Crystal record: Zn2AgAl (F-43m)

This crystal was derived from Li2AgAl (F-43m) by replacing Li by Zn.

Structure relaxed by PBE in the program VASP. Relaxed separately: the machine-learned potential PET-MAD-S 1.6.

Computing times, on virtual CPUs of a shared server
Method | k-points | One run
PBE (VASP) | 10×10×10 | 59 s on 1 CPU
SCAN (VASP) | 10×10×10 | 3.8 min on 4 CPUs
PET-MAD-S 1.6 | n/a | under 1 s on 1 CPU
One run is the wall time to compute the 4-atom cell from scratch, at fixed geometry with those k-points, plus any analysis of its bands, orbitals and charges, which differs between methods.

A machine-learned potential finds that this structure, once disturbed, distorts and gains at least 81 meV per atom. PBE: This metal's shear constants change too much with the k-mesh or smearing to give. The plasma energy is the unscreened one, from the bands' slopes on the Fermi surface, which was sampled on a fine grid of its own, and not on the k-mesh. It is not the plasmon's energy, which is shifted by transitions between bands. Among metals that have been measured, Drude fits to optical data mostly come within 10% of such values for simple and noble metals. They are up to about 40% lower for transition metals and their compounds, and lower still for strongly correlated ones. The product ρλ of resistivity and mean free path follows from the Fermi surface alone, which was sampled on a fine grid of its own, and not on the k-mesh. It assumes one mean free path λ for all electrons, and gives neither ρ nor λ by itself. The smaller it is, the less resistivity a thin film's or wire's surfaces add. As a guide to real films it is rough: among metals that have been measured, fits to resistivity against thickness match it for some, and are larger for most, at times tenfold.

data_Zn2AgAl
_symmetry_space_group_name_H-M 'F-43m'
_symmetry_Int_Tables_number 216
_cell_length_a 6.396
_cell_length_b 6.396
_cell_length_c 6.396
_cell_angle_alpha 90
_cell_angle_beta 90
_cell_angle_gamma 90
loop_
_atom_site_label
_atom_site_fract_x
_atom_site_fract_y
_atom_site_fract_z
Zn1 0.25 0.25 0.25
Zn2 0 0 0.5
Al1 0 0 0
Ag1 0.25 0.25 0.75

Property | Method and value
Formation energy (eV/atom) | PBE gives 0.085, PET-MAD-S 1.6 gives 0.076
Volume per atom (Å³) | PBE gives 16.35, PET-MAD-S 1.6 gives 15.54
Drude plasma energy (mean over directions), in eV | PBE gives 9.74
Resistivity times mean free path, ρλ (mean over directions), in 10⁻¹⁶ Ω m² | PBE gives 6.54

It has no band gap in PBE.

At 0 K, PBE finds it unstable against strain. In PBE it is unstable against its elements.